Relaxed structures: HfTiVTe6

Biaxial strain was applied to HfTiVTe6 in the (0001) plane. Positive strain is tensile. The atoms and the rest of the lattice relaxed, so that the only stress is the imposed one.

HfTiVTe6 (P3m1), -1.6% biaxial strain in the (0001) plane, spin-polarized, relaxed in r2SCAN+D3(BJ) (VASP):
{"group": "P3m1", "cell": {"a": 3.766, "c": 19.861}, "sites": [["Hf", "1a", 0, 0, 0.3317], ["Te", "1b", "1/3", "2/3", 0.0793], ["Te", "1b", "1/3", "2/3", 0.424], ["Te", "1b", "1/3", "2/3", 0.7569], ["Te", "1c", "2/3", "1/3", 0.2395], ["Te", "1c", "2/3", "1/3", 0.5857], ["Te", "1c", "2/3", "1/3", 0.9146], ["Ti", "1a", 0, 0, 0.6714], ["V", "1a", 0, 0, 0.9969]]}

HfTiVTe6 (P3m1), -1.6% biaxial strain in the (0001) plane, spin-polarized, relaxed in rev-vdW-DF2 (VASP):
{"group": "P3m1", "cell": {"a": 3.728, "c": 19.786}, "sites": [["Hf", "1a", 0, 0, 0.3317], ["Te", "1b", "1/3", "2/3", 0.0809], ["Te", "1b", "1/3", "2/3", 0.4262], ["Te", "1b", "1/3", "2/3", 0.7587], ["Te", "1c", "2/3", "1/3", 0.2371], ["Te", "1c", "2/3", "1/3", 0.5834], ["Te", "1c", "2/3", "1/3", 0.9137], ["Ti", "1a", 0, 0, 0.6711], ["V", "1a", 0, 0, 0.9973]]}

HfTiVTe6 (P3m1), -0.8% biaxial strain in the (0001) plane, spin-polarized, relaxed in r2SCAN+D3(BJ) (VASP):
{"group": "P3m1", "cell": {"a": 3.796, "c": 19.727}, "sites": [["Hf", "1a", 0, 0, 0.3316], ["Te", "1b", "1/3", "2/3", 0.0789], ["Te", "1b", "1/3", "2/3", 0.4239], ["Te", "1b", "1/3", "2/3", 0.7571], ["Te", "1c", "2/3", "1/3", 0.2395], ["Te", "1c", "2/3", "1/3", 0.5861], ["Te", "1c", "2/3", "1/3", 0.9145], ["Ti", "1a", 0, 0, 0.6717], ["V", "1a", 0, 0, 0.9967]]}

HfTiVTe6 (P3m1), -0.8% biaxial strain in the (0001) plane, spin-polarized, relaxed in rev-vdW-DF2 (VASP):
{"group": "P3m1", "cell": {"a": 3.758, "c": 19.671}, "sites": [["Hf", "1a", 0, 0, 0.3316], ["Te", "1b", "1/3", "2/3", 0.0805], ["Te", "1b", "1/3", "2/3", 0.4261], ["Te", "1b", "1/3", "2/3", 0.7587], ["Te", "1c", "2/3", "1/3", 0.2372], ["Te", "1c", "2/3", "1/3", 0.5838], ["Te", "1c", "2/3", "1/3", 0.9138], ["Ti", "1a", 0, 0, 0.6713], ["V", "1a", 0, 0, 0.9971]]}

HfTiVTe6 (P3m1), +0.8% biaxial strain in the (0001) plane, spin-polarized, relaxed in r2SCAN+D3(BJ) (VASP):
{"group": "P3m1", "cell": {"a": 3.857, "c": 19.464}, "sites": [["Hf", "1a", 0, 0, 0.3312], ["Te", "1b", "1/3", "2/3", 0.0781], ["Te", "1b", "1/3", "2/3", 0.4232], ["Te", "1b", "1/3", "2/3", 0.7576], ["Te", "1c", "2/3", "1/3", 0.2393], ["Te", "1c", "2/3", "1/3", 0.5871], ["Te", "1c", "2/3", "1/3", 0.9148], ["Ti", "1a", 0, 0, 0.6723], ["V", "1a", 0, 0, 0.9965]]}

HfTiVTe6 (P3m1), +0.8% biaxial strain in the (0001) plane, spin-polarized, relaxed in rev-vdW-DF2 (VASP):
{"group": "P3m1", "cell": {"a": 3.819, "c": 19.451}, "sites": [["Hf", "1a", 0, 0, 0.3316], ["Te", "1b", "1/3", "2/3", 0.0795], ["Te", "1b", "1/3", "2/3", 0.4258], ["Te", "1b", "1/3", "2/3", 0.7588], ["Te", "1c", "2/3", "1/3", 0.2374], ["Te", "1c", "2/3", "1/3", 0.5847], ["Te", "1c", "2/3", "1/3", 0.9138], ["Ti", "1a", 0, 0, 0.6717], ["V", "1a", 0, 0, 0.9967]]}

HfTiVTe6 (P3m1), +1.6% biaxial strain in the (0001) plane, spin-polarized, relaxed in r2SCAN+D3(BJ) (VASP):
{"group": "P3m1", "cell": {"a": 3.888, "c": 19.327}, "sites": [["Hf", "1a", 0, 0, 0.3309], ["Te", "1b", "1/3", "2/3", 0.0776], ["Te", "1b", "1/3", "2/3", 0.4227], ["Te", "1b", "1/3", "2/3", 0.758], ["Te", "1c", "2/3", "1/3", 0.2391], ["Te", "1c", "2/3", "1/3", 0.5877], ["Te", "1c", "2/3", "1/3", 0.915], ["Ti", "1a", 0, 0, 0.6726], ["V", "1a", 0, 0, 0.9964]]}

HfTiVTe6 (P3m1), +1.6% biaxial strain in the (0001) plane, spin-polarized, relaxed in rev-vdW-DF2 (VASP):
{"group": "P3m1", "cell": {"a": 3.849, "c": 19.335}, "sites": [["Hf", "1a", 0, 0, 0.3315], ["Te", "1b", "1/3", "2/3", 0.0792], ["Te", "1b", "1/3", "2/3", 0.4255], ["Te", "1b", "1/3", "2/3", 0.7588], ["Te", "1c", "2/3", "1/3", 0.2374], ["Te", "1c", "2/3", "1/3", 0.5851], ["Te", "1c", "2/3", "1/3", 0.914], ["Ti", "1a", 0, 0, 0.6718], ["V", "1a", 0, 0, 0.9967]]}

HfTiVTe6 (P3m1), +1.6% biaxial strain in the (0001) plane, other dimensions held, spin-polarized, relaxed in r2SCAN+D3(BJ) (VASP):
{"group": "P3m1", "cell": {"a": 3.888, "c": 19.595}, "sites": [["Hf", "1a", 0, 0, 0.331], ["Te", "1b", "1/3", "2/3", 0.0775], ["Te", "1b", "1/3", "2/3", 0.4218], ["Te", "1b", "1/3", "2/3", 0.7565], ["Te", "1c", "2/3", "1/3", 0.2403], ["Te", "1c", "2/3", "1/3", 0.588], ["Te", "1c", "2/3", "1/3", 0.9158], ["Ti", "1a", 0, 0, 0.6722], ["V", "1a", 0, 0, 0.9968]]}

HfTiVTe6 (P3m1), +1.6% biaxial strain in the (0001) plane, other dimensions held, spin-polarized, relaxed in rev-vdW-DF2 (VASP):
{"group": "P3m1", "cell": {"a": 3.849, "c": 19.559}, "sites": [["Hf", "1a", 0, 0, 0.3316], ["Te", "1b", "1/3", "2/3", 0.0785], ["Te", "1b", "1/3", "2/3", 0.4247], ["Te", "1b", "1/3", "2/3", 0.758], ["Te", "1c", "2/3", "1/3", 0.2384], ["Te", "1c", "2/3", "1/3", 0.5859], ["Te", "1c", "2/3", "1/3", 0.9146], ["Ti", "1a", 0, 0, 0.6718], ["V", "1a", 0, 0, 0.9966]]}
